Crystal record: LaYTi2Se6 (Fm-3m)

This crystal was derived from LaYAl2O6 (Fm-3m; itself made from LaAlO3 by substitution) by replacing Al by Ti, then replacing O by Se.

Method
PBEsol: plane-wave DFT (Quantum ESPRESSO), gave the structure
SevenNet-0: machine-learned potential, relaxed for itself
RPBE: plane-wave DFT (VASP), relaxed for itself

Computing times, on virtual CPUs of a shared server
Method | k-points | One run
PBEsol (Quantum ESPRESSO) | 6×6×6 | 2.3 min on 6 CPUs
RPBE (VASP) | 6×6×6 | not given
r2SCAN (VASP) | 6×6×6 | not given
SevenNet-0 | n/a | under 1 s on 1 CPU
One run is the wall time to compute the 10-atom cell from scratch, at fixed geometry with those k-points, plus any analysis of its bands, orbitals and charges, which differs between methods.

A machine-learned potential finds that this structure, once disturbed, distorts and gains at least 320 meV per atom. The density of states is a broadened average over interpolated bands, and can be 20% or more from the value at the Fermi level itself.

Structure
data_LaYTi2Se6
_symmetry_space_group_name_H-M 'Fm-3m'
_symmetry_Int_Tables_number 225
_cell_length_a 9.741
_cell_length_b 9.741
_cell_length_c 9.741
_cell_angle_alpha 90
_cell_angle_beta 90
_cell_angle_gamma 90
loop_
_atom_site_label
_atom_site_fract_x
_atom_site_fract_y
_atom_site_fract_z
Se1 0 0.25 0.25
Ti1 0.25 0.25 0.25
Y1 0 0 0
La1 0 0 0.5

Stability
At 0 K, SevenNet-0 finds it unstable, with imaginary vibration at the zone centre (down to 107i cm⁻¹).

Properties
Property | Method and value
Formation energy (eV/atom) | PBEsol gives −1.177, SevenNet-0 gives −1.203, RPBE gives −1.057
Volume per atom (Å³) | PBEsol gives 23.11, SevenNet-0 gives 24.03, RPBE gives 24.89
Bulk modulus (GPa) | SevenNet-0 gives 48
Density of states at E_F (states/eV per atom) | PBEsol gives 0.50, RPBE gives 0.61

It has no band gap in PBEsol.